Tl2Pb2S3 (C2/m)

The starting structure is a calculated one from the Alexandria database (agm003305274).

Structure relaxed by r2SCAN+rVV10 in our DFT code. Also run on that structure: the hybrid HSE06 (our DFT code). Relaxed separately: rVV10 (our DFT code).

Computing times, on virtual CPUs of a shared Intel Xeon server
Method | k-points | One run
r2SCAN+rVV10 (our DFT code) | 6×6×4 | 1.9 min on 1 CPU
rVV10 (our DFT code) | 6×6×4 | 76 s on 1 CPU
r2SCAN+rVV10+SOC (our DFT code) | 6×6×4 | 96 s on 2 CPUs
HSE06 (our DFT code) | 3×3×2 | 58 s on 1 CPU
One run is the wall time to compute the 7-atom cell from scratch, at fixed geometry with those k-points, plus any analysis of its bands, orbitals and charges, which differs between methods.

Spin-orbit coupling is left out of the properties listed below, though the crystal holds Pb and Tl. The formation energy's elemental references include the S8 molecule.

The crystal is monoclinic (C2/m). Its primitive cell in JSON:
{"lattice_angstrom": [[2.0722, 6.9693, -0.0237], [-2.0722, 6.9693, -0.0237], [0.0, -0.5629, 6.7416]], "species": ["S", "S", "S", "Tl", "Tl", "Pb", "Pb"], "fractional": [[0.0, 0.0, 0.0], [0.2741, 0.2741, 0.7753], [0.7259, 0.7259, 0.2247], [0.1126, 0.1126, 0.3956], [0.8874, 0.8874, 0.6044], [0.3708, 0.3708, 0.1345], [0.6292, 0.6292, 0.8655]]}

Tl has 3 S at 2.91 to 2.98 Å; Pb has 5 S at 2.67 to 2.99 Å.

At 0 K, r2SCAN+rVV10 finds no imaginary vibration at the zone centre.

Band gap (eV): r2SCAN+rVV10 gives 0.53, HSE06 gives 0.72, rVV10 gives 0.33
Formation energy (eV/atom): r2SCAN+rVV10 gives −0.599, rVV10 gives −0.549
Volume per atom (Å³): r2SCAN+rVV10 gives 27.81, rVV10 gives 29.28
Bulk modulus (GPa): rVV10 gives 28
Harmonic-mean electron mass (m_e): r2SCAN+rVV10 gives 0.209, rVV10 gives 0.192
Harmonic-mean hole mass (m_e): r2SCAN+rVV10 gives 0.22, rVV10 gives 0.22

In r2SCAN+rVV10 the gap is indirect. BEEF-vdW in the program VASP disagrees on the volume per atom, giving 31.68 Å³.